Relaxed structures: Cd4HgSSe4

One point defect at a time was put into Cd4HgSSe4: Se vacancy (site 3 of 4); Cd vacancy (site 2 of 4); Se interstitial. The perfect cell has 30 atoms. Its lattice was held, and the atoms relaxed.

Cd4HgSSe4 (Imm2), relaxed in r2SCAN+rVV10:
{"group": "Imm2", "cell": {"a": 4.291, "b": 4.293, "c": 30.191}, "sites": [["Cd", "2a", 0, 0, 0.002], ["Cd", "2a", 0, 0, 0.4002], ["Cd", "2a", 0, 0, 0.6035], ["Cd", "2a", 0, 0, 0.7984], ["Hg", "2a", 0, 0, 0.1959], ["S", "2b", 0, 0.5, 0.1491], ["Se", "2b", 0, 0.5, 0.3493], ["Se", "2b", 0, 0.5, 0.5528], ["Se", "2b", 0, 0.5, 0.7477], ["Se", "2b", 0, 0.5, 0.9511]]}

A neutral Se vacancy (site 3 of 4) in Cd4HgSSe4 (Imm2), 30-atom cell, relaxed in r2SCAN:
29
Lattice="4.3132 4.3145 0 8.6264 -4.3145 0 -2.1566 -2.1573 -15.1847" pbc="T T T"
Cd 2.217 2.128 -15.124
Se 8.596 -2.165 -13.679
Se 0.064 -2.178 -13.602
Se 4.265 -2.164 -13.633
Cd 4.308 -4.343 -12.062
Cd 0.023 0.003 -12.046
Cd 4.282 -0.041 -12
S 6.471 -4.337 -10.649
S 6.476 -0.105 -10.625
S 2.138 -0.042 -10.583
Hg 2.076 -2.264 -9.163
Hg 6.517 -2.216 -9.065
Hg 10.801 -2.096 -9.138
Se 4.272 -2.244 -7.601
Se 8.706 -2.413 -7.491
Se 4.271 1.991 -7.484
Cd 8.59 -0.142 -6.126
Cd 3.825 -0.194 -5.888
Cd 0.601 -0.256 -5.826
Se 6.628 -4.277 -4.7
Se 6.311 0.055 -4.693
Cd 2.169 -1.732 -3.667
Cd 6.434 -2.076 -3.148
Cd 10.802 -1.616 -2.722
Se 4.165 -2.094 -1.737
Se 4.495 2.229 -1.664
Se 8.574 -2.139 -1.511
Cd 4.318 0.012 -0.107
Cd 8.541 0.122 -0.036

A neutral Se vacancy (site 3 of 4) in Cd4HgSSe4 (Imm2), 30-atom cell, relaxed in PBEsol:
29
Lattice="4.2769 4.2777 0 8.5538 -4.2777 0 -2.1385 -2.1389 -15.0549" pbc="T T T"
Cd 2.198 2.113 -14.999
Se 8.525 -2.145 -13.559
Se 0.065 -2.157 -13.486
Se 4.23 -2.144 -13.515
Cd 4.274 -4.305 -11.956
Cd 0.021 0.004 -11.941
Cd 4.247 -0.037 -11.898
S 6.417 -4.307 -10.55
S 6.421 -0.103 -10.529
S 2.12 -0.047 -10.487
Hg 2.065 -2.249 -9.075
Hg 10.709 -2.099 -9.061
Hg 6.457 -2.203 -9
Se 4.239 -2.221 -7.529
Se 8.627 -2.396 -7.426
Se 4.234 1.965 -7.413
Cd 8.515 -0.143 -6.072
Cd 0.597 -0.257 -5.781
Cd 3.768 -0.196 -5.822
Se 6.579 -4.23 -4.672
Se 6.247 0.058 -4.659
Cd 2.154 -1.716 -3.643
Cd 6.382 -2.057 -3.12
Cd 10.717 -1.593 -2.702
Se 4.126 -2.073 -1.727
Se 4.472 2.215 -1.655
Se 8.503 -2.116 -1.498
Cd 4.285 0.017 -0.11
Cd 8.472 0.124 -0.038

A neutral Se vacancy (site 3 of 4) in Cd4HgSSe4 (Imm2), 30-atom cell, relaxed in r2SCAN+rVV10:
29
Lattice="4.2912 4.2925 0 8.5824 -4.2925 0 -2.1456 -2.1463 -15.0956" pbc="T T T"
Cd 2.208 2.101 -15.04
Se 4.244 -2.154 -13.553
Se 8.552 -2.158 -13.605
Se 0.068 -2.169 -13.521
Cd 4.285 -4.324 -11.992
Cd 0.027 0.006 -11.972
Cd 4.258 -0.041 -11.922
S 6.437 -4.304 -10.586
S 6.444 -0.103 -10.556
S 2.126 -0.035 -10.507
Hg 2.065 -2.251 -9.102
Hg 10.755 -2.067 -9.079
Hg 6.479 -2.198 -8.999
Se 4.247 -2.21 -7.542
Se 8.664 -2.404 -7.446
Se 4.25 1.985 -7.424
Cd 8.536 -0.137 -6.097
Cd 0.612 -0.241 -5.782
Cd 3.774 -0.174 -5.82
Se 6.599 -4.26 -4.694
Se 6.27 0.065 -4.666
Cd 2.162 -1.708 -3.644
Cd 6.404 -2.073 -3.142
Cd 10.749 -1.635 -2.735
Se 4.142 -2.095 -1.737
Se 4.48 2.204 -1.669
Se 8.532 -2.145 -1.512
Cd 4.3 0.001 -0.112
Cd 8.497 0.11 -0.046

A neutral Cd vacancy (site 2 of 4) in Cd4HgSSe4 (Imm2), 30-atom cell, relaxed in r2SCAN:
29
Lattice="4.3132 4.3145 0 8.6264 -4.3145 0 -2.1566 -2.1573 -15.1847" pbc="T T T"
Cd 2.157 -2.157 -14.966
Cd 6.394 -2.143 -15.042
Cd 2.233 2.143 -15.042
Se 8.626 -2.157 -13.572
Se -0.002 -2.3 -13.466
Se 4.315 -2.015 -13.466
Cd 4.325 -4.25 -12.05
Cd -0.012 -0.064 -12.05
S 2.159 0.008 -10.739
S 6.467 -0.008 -10.739
S 6.47 -4.315 -10.612
Hg 2.157 -2.157 -9.497
Hg 6.472 -2.056 -9.316
Hg 2.154 2.056 -9.316
Se 4.289 -2.153 -7.719
Se 8.626 -2.157 -7.673
Se 4.338 2.153 -7.719
Cd 0 -0.025 -6.152
Cd 4.313 0 -6.164
Cd 8.627 0.025 -6.152
Se 2.156 -0.001 -4.578
Se 6.47 0.001 -4.578
Se 10.783 0 -4.579
Cd 6.472 -2.158 -3
Cd 10.781 -2.157 -3
Cd 6.47 2.157 -2.989
Se 8.626 -2.157 -1.441
Se 4.321 -2.138 -1.446
Se 4.305 2.138 -1.446

A neutral Cd vacancy (site 2 of 4) in Cd4HgSSe4 (Imm2), 30-atom cell, relaxed in PBEsol:
29
Lattice="4.2769 4.2777 0 8.5538 -4.2777 0 -2.1385 -2.1389 -15.0549" pbc="T T T"
Cd -2.048 -2.151 -14.902
Cd 6.325 -2.126 -14.902
Cd 2.138 -2.139 -14.82
Se 8.554 -2.139 -13.459
Se 0 -2.33 -13.32
Se 4.277 -1.948 -13.32
Cd 4.285 -4.202 -11.962
Cd -0.008 -0.076 -11.962
S 2.153 0 -10.667
S 6.401 0 -10.667
S 6.415 -4.278 -10.537
Hg 2.138 -2.139 -9.393
Hg 6.427 -2.038 -9.257
Hg 2.127 2.038 -9.257
Se 4.26 -2.135 -7.664
Se 4.294 2.135 -7.664
Se 8.554 -2.139 -7.62
Cd 0 -0.024 -6.103
Cd 4.277 0 -6.112
Cd 8.553 0.024 -6.103
Se 2.138 -0.002 -4.537
Se 6.416 0.002 -4.537
Se 10.692 0 -4.54
Cd 6.418 -2.14 -2.97
Cd 10.69 -2.137 -2.97
Cd 6.415 2.139 -2.954
Se 4.287 -2.117 -1.423
Se 8.554 -2.139 -1.419
Se 4.267 2.117 -1.423

A neutral Cd vacancy (site 2 of 4) in Cd4HgSSe4 (Imm2), 30-atom cell, relaxed in r2SCAN+rVV10:
29
Lattice="4.2912 4.2925 0 8.5824 -4.2925 0 -2.1456 -2.1463 -15.0956" pbc="T T T"
Cd 6.345 -2.127 -14.933
Cd 2.238 2.127 -14.933
Cd 2.146 -2.146 -14.845
Se 8.582 -2.146 -13.485
Se 0 -2.343 -13.338
Se 4.291 -1.949 -13.338
Cd 4.295 -4.218 -11.979
Cd -0.004 -0.075 -11.979
S 2.199 0.004 -10.725
S 6.383 -0.004 -10.725
S 6.437 -4.292 -10.554
Hg 2.146 -2.146 -9.461
Hg 6.438 -2.027 -9.283
Hg 2.144 2.027 -9.283
Se 4.261 -2.143 -7.691
Se 8.582 -2.146 -7.651
Se 4.321 2.143 -7.691
Cd -0.001 -0.024 -6.126
Cd 4.291 0 -6.134
Cd 8.583 0.024 -6.126
Se 2.144 0 -4.552
Se 6.439 0 -4.552
Se 10.728 0 -4.554
Cd 6.442 -2.149 -2.975
Cd 10.723 -2.144 -2.975
Cd 6.437 2.146 -2.963
Se 4.301 -2.12 -1.422
Se 8.582 -2.146 -1.41
Se 4.281 2.12 -1.422

A neutral Se interstitial in Cd4HgSSe4 (Imm2), 30-atom cell, relaxed in r2SCAN:
31
Lattice="4.3132 4.3145 0 8.6264 -4.3145 0 -2.1566 -2.1573 -15.1847" pbc="T T T"
Cd 2.138 2.077 -15.154
Cd 2.028 -2.215 -15.103
Cd 6.354 -2.212 -15.128
Se 8.572 -2.164 -13.685
Se 4.198 -2.143 -13.627
Se -0.109 -2.254 -13.545
Cd 4.088 -4.343 -12.182
Cd 8.454 -4.315 -12.189
Cd 4.088 -0.069 -11.954
S 6.254 -3.81 -10.905
S 1.883 -0.182 -10.731
S 6.345 -0.079 -10.706
Hg 11.03 -1.399 -9.628
Hg 2.31 -2.251 -9.402
Hg 6.478 -1.865 -8.883
Se 3.398 0.957 -8.586
Se 8.744 -2.19 -7.745
Se 4.285 -2.259 -7.555
Se 4.986 2.04 -7.111
Cd 8.593 -4.221 -6.103
Cd 8.587 -0.172 -6.092
Cd 4.358 -0.258 -5.784
Se 10.765 -0.052 -4.57
Se 2.103 -0.056 -4.485
Se 6.569 -0.163 -4.386
Cd 2.145 2.132 -3.021
Cd 6.418 2.075 -2.99
Cd 6.457 -2.325 -2.892
Se 4.254 -2.208 -1.455
Se 4.263 2.078 -1.472
Se 8.644 -2.222 -1.445

A neutral Se interstitial in Cd4HgSSe4 (Imm2), 30-atom cell, relaxed in PBEsol:
31
Lattice="4.2769 4.2777 0 8.5538 -4.2777 0 -2.1385 -2.1389 -15.0549" pbc="T T T"
Cd 2.011 -2.19 -14.975
Cd 6.323 -2.192 -14.995
Cd 2.143 2.068 -15.014
Se 8.519 -2.144 -13.557
Se 4.172 -2.13 -13.52
Se -0.092 -2.223 -13.403
Cd 4.059 -4.298 -12.068
Cd 8.391 -4.262 -12.05
Cd 4.076 -0.083 -11.858
S 6.205 -3.742 -10.802
S 1.898 -0.209 -10.621
S 6.299 -0.13 -10.609
Hg 10.919 -1.392 -9.564
Hg 2.205 -2.297 -9.318
Hg 6.411 -1.902 -8.762
Se 3.329 0.888 -8.579
Se 8.706 -2.148 -7.691
Se 4.201 -2.205 -7.495
Se 4.917 2.018 -7.063
Cd 8.527 -4.177 -6.072
Cd 8.511 -0.14 -6.05
Cd 4.314 -0.234 -5.729
Se 10.678 -0.033 -4.544
Se 6.515 -0.153 -4.351
Se 2.073 -0.051 -4.445
Cd 2.134 2.131 -3.008
Cd 6.367 2.062 -2.963
Cd 6.412 -2.297 -2.867
Se 4.229 2.071 -1.455
Se 4.224 -2.185 -1.44
Se 8.584 -2.199 -1.434

A neutral Se interstitial in Cd4HgSSe4 (Imm2), 30-atom cell, relaxed in r2SCAN+rVV10:
31
Lattice="4.2912 4.2925 0 8.5824 -4.2925 0 -2.1456 -2.1463 -15.0956" pbc="T T T"
Cd 2.147 2.059 -15.071
Cd 2.01 -2.206 -15.008
Cd 6.303 -2.195 -15.029
Se 8.535 -2.143 -13.624
Se 4.163 -2.124 -13.528
Se -0.108 -2.246 -13.443
Cd 4.063 -4.331 -12.102
Cd 8.387 -4.274 -12.129
Cd 4.042 -0.067 -11.848
S 6.211 -3.762 -10.834
S 1.835 -0.142 -10.641
S 6.305 -0.1 -10.637
Hg 11.013 -1.369 -9.573
Hg 2.274 -2.239 -9.394
Hg 6.443 -1.859 -8.78
Se 3.398 0.953 -8.527
Se 8.737 -2.191 -7.739
Se 4.234 -2.249 -7.523
Se 4.994 2.017 -7.05
Cd 8.556 -4.204 -6.091
Cd 8.543 -0.186 -6.085
Cd 4.341 -0.276 -5.736
Se 10.713 -0.044 -4.568
Se 2.089 -0.051 -4.46
Se 6.555 -0.183 -4.361
Cd 2.137 2.137 -3.015
Cd 6.386 2.056 -2.992
Cd 6.43 -2.332 -2.861
Se 4.245 2.06 -1.47
Se 4.228 -2.195 -1.449
Se 8.612 -2.206 -1.431
